Orthorhombic HfZrTi2S8 from first principles

HfZrTi2S8 was derived from HfZrTi2O8 (Pmm2; itself made from TiO2 by substitution) by replacing O by S.

We optimised the atoms and lattice with plane-wave PBEsol, keeping the symmetry. We then ran r2SCAN on the result. For comparison we relaxed it with the machine-learned potential MACE-MPA-0.

Computing times, on virtual CPUs of a shared Intel Xeon (Granite Rapids) server
Method | k-points | One run
PBEsol | 7×7×3 | 2.6 min on 1 CPU
r2SCAN | 7×7×3 | 5 min on 2 CPUs
MACE-MPA-0 | n/a | under 1 s on 1 CPU
One run is the wall time to compute the 12-atom cell from scratch, at fixed geometry with those k-points, plus any analysis of its bands, orbitals and charges, which differs between methods.

The cell's proportions changed by 23% as it relaxed. A machine-learned potential finds that this structure, once disturbed, distorts and gains at least 12 meV per atom. The density of states is a broadened average over interpolated bands, and can be 20% or more from the value at the Fermi level itself. The formation energy's elemental references include the S8 molecule. A review of the runs doubts the density of states, as the average over energy may be far from the value at the Fermi level itself, and can even change the other way.

The crystal is orthorhombic (Pmm2). Its primitive cell in fractional coordinates:
a, b, c = 4.922, 4.917, 10.445 Å; α, β, γ = 90°, 90°, 90°
S 0 0.5 0.5305
S 0 0 0.768
S 0 0.5 0.983
S 0 0 0.2208
S 0.5 0 0.0018
S 0.5 0.5 0.2632
S 0.5 0 0.4825
S 0.5 0.5 0.7498
Ti 0 0 0.9916
Ti 0 0.5 0.7592
Zr 0.5 0.5 0.5095
Hf 0.5 0 0.2402

At 0 K, MACE-MPA-0 finds it unstable, with imaginary vibration at the zone centre (down to 127i cm⁻¹).

Property | PBEsol | MACE-MPA-0 | r2SCAN
Formation energy (eV/atom) | −1.327 | −1.269 | n/a
Volume per atom (Å³) | 21.07 | 22.26 | n/a
Density of states within 0.4 eV of E_F (states/eV per atom) | 0.19 | n/a | 0.11

It has no band gap in PBEsol, and the states at the Fermi level are mainly S p and Ti d.